Relaxed structures: Ga4Al3AsSb6

One point defect at a time was put into Ga4Al3AsSb6: As-on-Al antisite (site 1 of 3); Ga vacancy (site 3 of 4); Ga vacancy (site 4 of 4). The perfect cell has 42 atoms. Its lattice was held, and the atoms relaxed.

Ga4Al3AsSb6 (P1), relaxed in r2SCAN:
42
Lattice="6.4676 3.7332 -0.0001 0.0008 -7.4677 -0.0001 -2.1555 -1.2446 -24.5753" pbc="T T T"
Ga 0.001 -4.979 -24.551
Ga 2.157 -1.246 -24.551
Ga 4.312 2.488 -24.551
Sb 0.001 -4.978 -21.904
Sb 2.157 -1.245 -21.904
Sb 4.312 2.489 -21.904
Ga 2.157 -3.735 -20.997
Ga 0.001 -0.001 -20.997
Ga 4.313 -0.001 -20.997
Sb 2.156 -3.734 -18.352
Sb 0 0 -18.352
Sb 4.312 0 -18.352
Ga 0.001 -2.49 -17.442
Ga 4.313 -2.49 -17.442
Ga 2.156 1.244 -17.442
Sb 0 -2.489 -14.798
Sb 4.312 -2.489 -14.798
Sb 2.156 1.245 -14.798
Al 0.001 -4.979 -13.875
Al 2.156 -1.245 -13.875
Al 4.312 2.489 -13.875
As 0.001 -4.978 -11.418
As 2.156 -1.245 -11.418
As 4.312 2.489 -11.418
Ga 2.157 -3.734 -10.722
Ga 0 0 -10.722
Ga 4.312 0 -10.722
Sb 2.157 -3.734 -8.055
Sb 0 0 -8.055
Sb 4.312 0 -8.055
Al 0.001 -2.489 -7.149
Al 4.313 -2.49 -7.149
Al 2.156 1.244 -7.149
Sb 0.001 -2.489 -4.471
Sb 4.313 -2.49 -4.471
Sb 2.156 1.244 -4.471
Al 0.001 -4.979 -3.556
Al 2.156 -1.245 -3.556
Al 4.312 2.489 -3.556
Sb 0 -4.979 -0.882
Sb 2.156 -1.245 -0.882
Sb 4.311 2.489 -0.882

Ga4Al3AsSb6 (P1), relaxed in PBEsol:
42
Lattice="6.4468 3.7207 0.0001 0.0012 -7.4434 0.0001 -2.1497 -1.2398 -24.4929" pbc="T T T"
Ga 0 -4.963 -24.468
Ga 2.149 -1.241 -24.468
Ga 4.297 2.48 -24.468
Sb 0 -4.962 -21.83
Sb 2.149 -1.24 -21.83
Sb 4.297 2.481 -21.83
Ga 2.15 -3.722 -20.928
Ga 0 0 -20.928
Ga 4.298 -0.001 -20.928
Sb 2.149 -3.721 -18.292
Sb -0.001 0.001 -18.292
Sb 4.297 0 -18.292
Ga 0 -2.481 -17.386
Ga 4.298 -2.482 -17.386
Ga 2.148 1.24 -17.386
Sb 2.149 -6.203 -14.751
Sb -0.001 -2.481 -14.751
Sb 4.297 -2.481 -14.751
Al 0 -4.962 -13.828
Al 2.149 -1.241 -13.828
Al 4.297 2.481 -13.828
As 0.001 -4.962 -11.373
As 2.149 -1.24 -11.373
As 4.298 2.481 -11.373
Ga 2.149 -3.722 -10.689
Ga 0 0 -10.689
Ga 4.298 0 -10.689
Sb 2.149 -3.722 -8.031
Sb 0 0 -8.031
Sb 4.298 0 -8.031
Al 0 -2.481 -7.124
Al 4.299 -2.482 -7.124
Al 2.149 1.24 -7.124
Sb 0.001 -2.481 -4.455
Sb 4.299 -2.482 -4.455
Sb 2.149 1.241 -4.455
Al 0.001 -4.962 -3.541
Al 2.15 -1.241 -3.541
Al 4.298 2.48 -3.541
Sb 0 -4.963 -0.876
Sb 2.149 -1.241 -0.876
Sb 4.297 2.48 -0.876

A neutral As-on-Al antisite (site 1 of 3) in Ga4Al3AsSb6 (P1), 42-atom cell, spin-polarized, relaxed in r2SCAN:
42
Lattice="6.4676 3.7332 -0.0001 0.0008 -7.4677 -0.0001 -2.1555 -1.2446 -24.5753" pbc="T T T"
Ga -0.013 -4.967 -24.502
Ga 2.16 -1.262 -24.502
Ga -2.135 -1.232 -24.499
Sb -0.005 -4.975 -21.863
Sb 2.157 -1.251 -21.863
Sb 4.32 2.493 -21.86
Ga 2.157 -3.738 -20.973
Ga 0.006 0.003 -20.971
Ga 4.309 0.002 -20.972
Sb 2.159 -3.736 -18.333
Sb 0.005 0.003 -18.332
Sb 4.312 0.002 -18.333
Ga 0.003 -2.488 -17.446
Ga 4.314 -2.488 -17.446
Ga 2.158 1.245 -17.436
Sb 0 -2.491 -14.803
Sb 4.311 -2.49 -14.803
Sb 2.154 1.243 -14.797
Al -0.002 -4.979 -13.894
Al 2.155 -1.247 -13.894
Al 4.312 2.488 -13.899
As 0 -4.979 -11.438
As 2.155 -1.245 -11.438
As 4.312 2.488 -11.443
Ga 2.158 -3.736 -10.76
Ga -0.004 -0.003 -10.76
Ga 4.312 0.001 -10.76
Sb 2.154 -3.735 -8.089
Sb -0.004 -0.002 -8.09
Sb 4.311 -0.002 -8.088
Al -0.002 -2.49 -7.197
Al 4.31 -2.493 -7.197
Al 2.154 1.243 -7.204
Sb 0.074 -2.534 -4.528
Sb 4.31 -2.404 -4.527
Sb 2.079 1.2 -4.536
Al 0.002 -4.982 -3.521
Al 2.154 -1.243 -3.521
As 4.309 2.486 -3.547
Sb 0.004 -4.977 -0.855
Sb 2.159 -1.242 -0.855
Sb 4.317 -4.975 -0.738

A neutral As-on-Al antisite (site 1 of 3) in Ga4Al3AsSb6 (P1), 42-atom cell, spin-polarized, relaxed in PBEsol:
42
Lattice="6.4468 3.7207 0.0001 0.0012 -7.4434 0.0001 -2.1497 -1.2398 -24.4929" pbc="T T T"
Ga -0.011 -4.95 -24.421
Ga 2.153 -1.256 -24.421
Ga -2.128 -1.227 -24.415
Sb -0.005 -4.959 -21.791
Sb 2.148 -1.246 -21.792
Sb 4.303 2.484 -21.786
Ga 2.148 -3.725 -20.904
Ga 0.004 0.003 -20.902
Ga 4.294 0.001 -20.904
Sb 2.152 -3.723 -18.273
Sb 0.005 0.004 -18.272
Sb 4.298 0.003 -18.273
Ga 0.003 -2.479 -17.391
Ga 4.301 -2.48 -17.391
Ga 2.151 1.242 -17.38
Sb -0.002 -2.482 -14.757
Sb 4.296 -2.482 -14.757
Sb 2.145 1.239 -14.75
Al 4.296 2.48 -13.852
Al -0.003 -4.963 -13.848
Al 2.147 -1.243 -13.848
As 0 -4.963 -11.394
As 2.148 -1.24 -11.394
As 4.298 2.481 -11.398
Ga 2.151 -3.723 -10.727
Ga -0.004 -0.002 -10.727
Ga 4.298 0.001 -10.727
Sb 2.145 -3.721 -8.064
Sb -0.003 -0.002 -8.066
Sb 4.297 -0.005 -8.064
Al -0.005 -2.481 -7.17
Al 4.296 -2.487 -7.169
Al 2.148 1.24 -7.18
Sb 0.066 -2.523 -4.508
Sb 4.295 -2.404 -4.508
Sb 2.077 1.199 -4.522
Al 0.002 -4.967 -3.504
Al 2.146 -1.238 -3.504
As 4.293 2.477 -3.531
Sb 0.006 -4.96 -0.847
Sb 2.153 -1.237 -0.847
Sb 4.305 2.485 -0.742

A neutral Ga vacancy (site 3 of 4) in Ga4Al3AsSb6 (P1), 42-atom cell, spin-polarized, relaxed in r2SCAN:
41
Lattice="6.4676 3.7332 -0.0001 0.0008 -7.4677 -0.0001 -2.1555 -1.2446 -24.5753" pbc="T T T"
Ga -0.001 -4.99 -24.499
Ga 4.303 -4.977 -24.499
Ga 2.163 -1.242 -24.5
Sb 0 -4.979 -21.835
Sb 2.154 -1.247 -21.836
Sb 4.312 2.486 -21.835
Ga 2.148 -3.731 -20.897
Ga 0 -0.012 -20.897
Ga 4.319 0.002 -20.898
Sb 1.962 -3.622 -18.245
Sb 0.001 -0.225 -18.244
Sb 4.51 0.112 -18.246
Ga 4.312 -2.489 -17.495
Ga 2.158 1.243 -17.495
Sb 0.003 -2.487 -15.055
Sb 2.159 -6.221 -14.832
Sb 4.315 -2.488 -14.832
Al 0.003 -4.923 -13.977
Al 2.112 -1.27 -13.977
Al 4.361 2.464 -13.976
As 0.002 -4.961 -11.489
As 2.143 -1.252 -11.488
As 4.327 2.483 -11.488
Ga 0.001 -7.466 -10.77
Ga 2.158 -3.734 -10.77
Ga 4.313 0.001 -10.77
Sb 0 -7.464 -8.079
Sb 2.159 -3.736 -8.079
Sb 4.309 -0.002 -8.079
Al 0.001 -2.489 -7.165
Al 4.311 -2.489 -7.157
Al 2.156 1.243 -7.156
Sb 0.001 -2.489 -4.467
Sb 4.31 -2.489 -4.46
Sb 2.155 1.241 -4.46
Al 0 -4.978 -3.537
Al 2.154 -1.246 -3.523
Al 4.312 2.488 -3.537
Sb -0.001 -4.98 -0.849
Sb 2.154 -1.247 -0.828
Sb 4.31 2.487 -0.849

A neutral Ga vacancy (site 3 of 4) in Ga4Al3AsSb6 (P1), 42-atom cell, spin-polarized, relaxed in PBEsol:
41
Lattice="6.4468 3.7207 0.0001 0.0012 -7.4434 0.0001 -2.1497 -1.2398 -24.4929" pbc="T T T"
Ga -0.002 -4.977 -24.388
Ga 4.286 -4.959 -24.388
Ga 2.157 -1.238 -24.389
Sb -0.002 -4.967 -21.73
Sb 2.148 -1.242 -21.732
Sb 4.294 2.479 -21.73
Ga 2.136 -3.718 -20.779
Ga -0.002 -0.017 -20.778
Ga 4.306 0.002 -20.78
Sb 1.89 -3.574 -18.128
Sb -0.001 -0.3 -18.126
Sb 4.561 0.15 -18.13
Ga 4.297 -2.48 -17.452
Ga 2.151 1.238 -17.452
Sb 0.004 -2.476 -15.159
Sb 2.153 -6.199 -14.792
Sb 4.301 -2.477 -14.792
Al 0.004 -4.872 -13.953
Al 2.078 -1.28 -13.951
Al 4.375 2.442 -13.952
As 0.002 -4.939 -11.463
As 2.132 -1.249 -11.46
As 4.317 2.473 -11.462
Ga 0.001 -7.437 -10.771
Ga 2.153 -3.722 -10.771
Ga 4.296 0 -10.772
Sb 0 -7.436 -8.076
Sb 2.154 -3.725 -8.076
Sb 4.293 -0.002 -8.077
Al 0.001 -2.48 -7.16
Al 4.297 -2.48 -7.144
Al 2.148 1.239 -7.144
Sb 0.003 -2.48 -4.46
Sb 4.294 -2.48 -4.448
Sb 2.148 1.236 -4.448
Al 0 -4.961 -3.521
Al 2.146 -1.243 -3.5
Al 4.299 2.479 -3.521
Sb -0.001 -4.964 -0.834
Sb 2.146 -1.244 -0.805
Sb 4.296 2.478 -0.834

A neutral Ga vacancy (site 4 of 4) in Ga4Al3AsSb6 (P1), 42-atom cell, spin-polarized, relaxed in r2SCAN:
41
Lattice="6.4676 3.7332 -0.0001 0.0008 -7.4677 -0.0001 -2.1555 -1.2446 -24.5753" pbc="T T T"
Ga -0.011 -4.975 -24.438
Ga 2.165 -1.242 -24.439
Ga 4.311 2.473 -24.437
Sb -0.194 -4.868 -21.781
Sb 2.353 -1.132 -21.782
Sb 4.311 2.263 -21.779
Ga 2.155 -3.733 -21.056
Ga 0.001 -0.002 -21.056
Sb 4.315 0.003 -18.642
Sb 0.005 -7.465 -18.386
Sb 2.159 -3.732 -18.386
Ga -0.047 -2.515 -17.543
Ga 4.318 -2.425 -17.546
Ga 2.214 1.218 -17.543
Sb -0.011 -2.495 -14.865
Sb 4.313 -2.474 -14.868
Sb 2.168 1.239 -14.865
Al 0.005 -4.979 -13.935
Al 4.314 -4.971 -13.935
Al 2.154 -1.245 -13.935
As 0.005 -4.981 -11.454
As 4.312 -4.973 -11.455
As 2.151 -1.247 -11.454
Ga 2.155 -3.734 -10.737
Ga -0.001 -0.002 -10.737
Ga 4.312 0 -10.746
Sb 4.312 0 -8.054
Sb 2.154 -3.734 -8.048
Sb -0.001 -0.003 -8.048
Al -0.002 -2.491 -7.118
Al 4.311 -2.49 -7.13
Al 2.156 1.243 -7.13
Sb -0.001 -2.491 -4.418
Sb 4.311 -2.491 -4.436
Sb 2.155 1.243 -4.436
Al -0.001 -4.988 -3.494
Al 4.305 -4.977 -3.495
Al 2.162 -1.243 -3.495
Sb -0.001 -4.982 -0.804
Sb 2.155 -1.247 -0.806
Sb 4.31 2.487 -0.805

A neutral Ga vacancy (site 4 of 4) in Ga4Al3AsSb6 (P1), 42-atom cell, spin-polarized, relaxed in PBEsol:
41
Lattice="6.4468 3.7207 0.0001 0.0012 -7.4434 0.0001 -2.1497 -1.2398 -24.4929" pbc="T T T"
Ga -0.015 -4.957 -24.321
Ga 2.16 -1.236 -24.32
Ga 4.296 2.461 -24.321
Sb -0.286 -4.796 -21.672
Sb 2.438 -1.072 -21.67
Sb 4.296 2.149 -21.671
Ga 2.148 -3.72 -21.061
Ga 0 0 -21.061
Sb 4.299 0.002 -18.682
Sb 0.004 -7.441 -18.367
Sb 2.152 -3.719 -18.367
Ga -0.065 -2.517 -17.508
Ga 4.302 -2.402 -17.507
Ga 2.219 1.204 -17.507
Sb -0.012 -2.486 -14.841
Sb 4.299 -2.464 -14.842
Sb 2.162 1.236 -14.842
Al 0.007 -4.964 -13.887
Al 4.3 -4.953 -13.887
Al 2.145 -1.242 -13.887
As 0.005 -4.964 -11.407
As 4.298 -4.956 -11.407
As 2.145 -1.242 -11.407
Ga 2.147 -3.72 -10.702
Ga -0.001 -0.002 -10.702
Ga 4.299 0.001 -10.712
Sb 2.145 -3.721 -8.018
Sb -0.002 -0.005 -8.018
Sb 4.3 0 -8.025
Al -0.002 -2.483 -7.075
Al 4.297 -2.482 -7.097
Al 2.148 1.239 -7.097
Sb -0.001 -2.483 -4.379
Sb 4.298 -2.483 -4.41
Sb 2.148 1.239 -4.41
Al -0.001 -4.976 -3.459
Al 4.288 -4.959 -3.459
Al 2.158 -1.237 -3.459
Sb -0.001 -4.972 -0.775
Sb 4.291 -4.963 -0.776
Sb 2.154 -1.24 -0.777
